Relaxed structures: GeSiC3

In GeSiC3, one C atom in 30 (next to 3 C) was replaced by B or Ga. All runs used one cell of 50 atoms, in which the atoms and the lattice relaxed.

B substituting for C (next to 3 C) in GeSiC3 (Imm2), 1 in 30, relaxed in r2SCAN:
50
Lattice="5.6649 0.0071 -4.4115 2.8324 -0.012 8.823 4.2474 -7.9993 2.2169" pbc="T T T"
Ge 5.784 -0.01 -3.791
C 7.087 -3.184 -2.027
Ge 4.258 0.002 -1.906
C 4.258 -1.942 -1.057
Si 7.082 -4.801 -1.029
C 7.084 -2.003 -1.032
C 2.851 -1.912 -0.189
C 5.668 -1.899 -0.177
C 8.501 -4.872 0.158
C 5.658 -4.841 0.158
C 5.66 -6.02 1.144
C 8.501 -6.049 1.143
Si 2.833 -3.239 1.18
Si 5.668 -3.217 1.184
Si 8.494 -3.243 1.188
C 4.259 -6.111 2.035
C 7.078 -6.088 2.019
C 9.914 -6.094 2.025
C 7.08 -3.165 2.336
C 4.242 -3.152 2.373
Ge 7.029 -7.995 2.727
Ge 9.928 -7.988 2.806
Si 4.25 -4.778 3.383
Si 7.08 -4.751 3.37
Si 9.913 -4.788 3.39
C 4.201 -1.973 3.371
B 7.084 -1.947 3.412
C 2.814 -1.946 4.239
C 5.568 -1.863 4.254
C 8.589 -1.897 4.279
C 5.666 -4.823 4.571
C 8.494 -4.848 4.572
Ge 8.395 -8.001 4.728
Ge 11.397 -7.963 4.728
Ge 5.73 -7.997 4.854
Ge 5.572 -0.018 5.022
C 11.341 -6.088 5.549
C 8.475 -6.037 5.545
C 5.676 -5.999 5.567
Si 5.644 -3.196 5.588
Si 8.517 -3.223 5.595
C 9.903 -6.153 6.424
C 7.084 -6.055 6.434
C 4.249 -3.177 6.803
C 7.082 -3.127 6.77
Ge 7.081 -7.987 7.129
Si 7.079 -4.761 7.79
C 4.273 -1.999 7.792
C 5.667 -4.875 8.995
Ge 8.452 -8.002 9.207

B substituting for C (next to 3 C) in GeSiC3 (Imm2), 1 in 30, relaxed in PBEsol (doubtful: it relaxed to a cell whose proportions differ from the given one's by over 8%):
50
Lattice="5.6215 0.0069 -4.4142 2.811 -0.0124 8.8288 4.2154 -8.0102 2.2187" pbc="T T T"
Ge 5.706 -0.009 -3.821
C 7.032 -3.17 -2.019
Ge 4.216 0.002 -1.879
C 4.226 -1.968 -1.051
Si 7.028 -4.799 -1.032
C 7.025 -2.005 -1.025
C 2.837 -1.924 -0.199
C 5.622 -1.911 -0.193
C 5.614 -4.856 0.167
C 8.438 -4.874 0.166
C 5.622 -6.02 1.156
C 8.434 -6.034 1.152
Si 2.811 -3.24 1.178
Si 5.621 -3.223 1.179
Si 8.432 -3.24 1.185
C 4.224 -6.115 2.018
C 7.029 -6.087 2.009
C 9.837 -6.093 2.011
C 7.025 -3.169 2.343
C 4.209 -3.15 2.386
Ge 7.011 -8.005 2.726
Ge 9.828 -7.999 2.779
Si 4.218 -4.788 3.379
Si 7.027 -4.761 3.371
Si 9.837 -4.793 3.388
C 4.168 -1.992 3.386
B 7.028 -1.972 3.421
C 2.787 -1.942 4.23
C 5.52 -1.886 4.251
C 8.53 -1.902 4.266
C 8.43 -4.86 4.587
C 5.623 -4.847 4.583
Ge 11.277 -7.976 4.748
Ge 5.672 -8.007 4.836
Ge 8.361 -8.011 4.768
Ge 5.549 -0.018 4.991
C 11.25 -6.079 5.557
C 5.629 -6.009 5.579
C 8.415 -6.031 5.564
Si 5.601 -3.212 5.589
Si 8.453 -3.225 5.593
C 7.027 -6.071 6.428
C 9.829 -6.14 6.418
C 4.218 -3.173 6.818
C 7.029 -3.135 6.78
Ge 7.035 -8 7.152
Si 7.025 -4.775 7.791
C 4.252 -2.011 7.808
C 5.623 -4.884 9.009
Ge 8.416 -8.014 9.223

Ga substituting for C (next to 3 C) in GeSiC3 (Imm2), 1 in 30, relaxed in r2SCAN:
50
Lattice="5.7371 0.0088 -4.4328 2.8664 -0.0085 8.8629 4.2964 -8.0484 2.2245" pbc="T T T"
Ge 5.931 0.008 -3.82
C 7.186 -3.231 -2.013
Ge 4.366 -0.006 -1.992
C 4.342 -1.912 -1.07
Si 7.176 -4.848 -1.026
C 7.157 -2.042 -1.018
C 2.943 -1.885 -0.207
C 5.748 -1.914 -0.177
C 8.625 -4.951 0.137
C 5.711 -4.891 0.124
Ge 2.794 -0.002 0.546
C 5.714 -6.065 1.123
C 8.626 -6.133 1.128
Si 5.71 -3.273 1.162
Si 8.611 -3.312 1.171
Si 2.868 -3.231 1.192
C 7.173 -6.193 2.004
C 4.33 -6.121 2.038
C 10.038 -6.138 2.033
C 7.157 -3.394 2.218
C 4.283 -3.166 2.39
Ge 10.061 -8.036 2.847
Si 4.309 -4.806 3.395
Si 7.163 -4.846 3.373
Si 10.028 -4.815 3.413
C 4.159 -1.999 3.419
Ga 7.164 -1.905 3.444
C 2.786 -1.992 4.259
C 5.401 -1.854 4.384
C 8.928 -1.902 4.405
C 8.593 -4.873 4.583
C 5.735 -4.841 4.584
Ge 11.59 -7.816 4.693
Ge 8.465 -8.039 4.759
Ge 5.798 -8.038 4.913
C 11.49 -6.055 5.577
C 5.747 -6.016 5.589
C 8.559 -6.049 5.564
Si 5.684 -3.209 5.636
Si 8.661 -3.246 5.641
C 10.014 -6.177 6.45
C 7.15 -6.052 6.453
C 7.178 -3.1 6.782
C 4.296 -3.21 6.862
Ge 7.161 -8.014 7.096
Ge 9.875 -8.038 7.293
Si 7.155 -4.766 7.807
C 4.396 -2.015 7.851
C 5.731 -4.849 9.033
Ge 8.495 -8.029 9.226

Ga substituting for C (next to 3 C) in GeSiC3 (Imm2), 1 in 30, relaxed in PBEsol (doubtful: it relaxed to a cell whose proportions differ from the given one's by over 8%):
50
Lattice="5.6868 0.0078 -4.431 2.8428 -0.011 8.8613 4.262 -8.0767 2.226" pbc="T T T"
C 7.124 -3.222 -1.999
Ge 4.291 -0.007 -1.944
Ge 10.106 -8.066 -1.611
C 4.305 -1.97 -1.066
Si 7.114 -4.849 -1.025
C 7.086 -2.045 -1.01
C 2.934 -1.93 -0.216
C 5.692 -1.934 -0.2
C 5.662 -4.912 0.136
C 8.554 -4.95 0.143
Ge 2.833 -0.001 0.496
C 5.68 -6.066 1.139
C 8.546 -6.104 1.136
Si 5.655 -3.28 1.157
Si 8.547 -3.309 1.17
Si 2.845 -3.246 1.192
C 7.117 -6.177 1.993
C 4.288 -6.141 2.02
C 9.95 -6.147 2.012
C 7.097 -3.404 2.223
C 4.247 -3.171 2.405
Ge 9.907 -8.066 2.787
Si 7.105 -4.863 3.377
Si 4.275 -4.826 3.387
Si 9.943 -4.841 3.411
C 4.12 -2.023 3.431
Ga 7.107 -1.924 3.448
C 2.756 -1.981 4.25
C 5.343 -1.883 4.386
C 8.869 -1.912 4.401
C 5.687 -4.882 4.594
C 8.521 -4.9 4.598
Ge 11.423 -7.843 4.69
Ge 8.412 -8.069 4.799
Ge 5.758 -8.064 4.873
C 8.494 -6.059 5.584
C 11.383 -6.069 5.583
C 5.693 -6.045 5.6
Si 8.589 -3.263 5.636
Si 5.635 -3.242 5.633
C 9.932 -6.176 6.441
C 7.091 -6.091 6.446
C 7.119 -3.133 6.783
C 4.263 -3.222 6.877
Ge 7.124 -8.047 7.145
Ge 9.807 -8.068 7.248
Si 7.094 -4.799 7.806
C 4.386 -2.056 7.868
C 5.683 -4.877 9.044
Ge 8.488 -8.064 9.27
